Orthorhombic NbTaMo2Si4 from first principles

This crystal was derived from HfTaTi2Si4 (Pmm2; itself made from TiSi by substitution) by replacing Ti by V, then replacing Hf by Nb, then replacing V by Mo.

How was it computed?
We optimised the atoms and lattice with plane-wave PBEsol in GPAW, keeping the symmetry. For comparison we relaxed it with the machine-learned potential PET-MAD-S 1.6.

Computing times, on virtual CPUs of a shared server
Method | k-points | One run
PBEsol (GPAW) | 11×5×8 | 2.4 min on 4 CPUs
rSCAN (VASP) | 11×5×8 | not given
PET-MAD-S 1.6 | n/a | under 1 s on 1 CPU
One run is the wall time to compute the 8-atom cell from scratch, at fixed geometry with those k-points, plus any analysis of its bands, orbitals and charges, which differs between methods.

A machine-learned potential finds that this structure, once disturbed, distorts and gains at least 126 meV per atom. The density of states is a broadened average over interpolated bands, and can be 20% or more from the value at the Fermi level itself.

What does the calculation predict?
Property | Method and value
Formation energy (eV/atom) | PBEsol gives −0.222, PET-MAD-S 1.6 gives −0.102
Volume per atom (Å³) | PBEsol gives 14.76, PET-MAD-S 1.6 gives 15.01
Density of states at E_F (states/eV per atom) | PBEsol gives 0.60

It has no band gap in PBEsol.

What is known of its stability?
At 0 K, PET-MAD-S 1.6 finds it unstable, with imaginary vibration at the zone centre (down to 119i cm⁻¹).

Where are the atoms?
The crystal is orthorhombic (Pmmm). Its primitive cell in POSCAR format:
NbTaMo2Si4
1.0
3.3606 0 0
0 7.6968 0
0 0 4.5661
Si Mo Nb Ta
4 2 1 1
Direct
0 0.7542 0.5508
0 0.2458 0.5508
0.5 0.2529 0.0508
0.5 0.7471 0.0508
0 0.5 0.0508
0.5 0 0.5508
0 0 0.0508
0.5 0.5 0.5508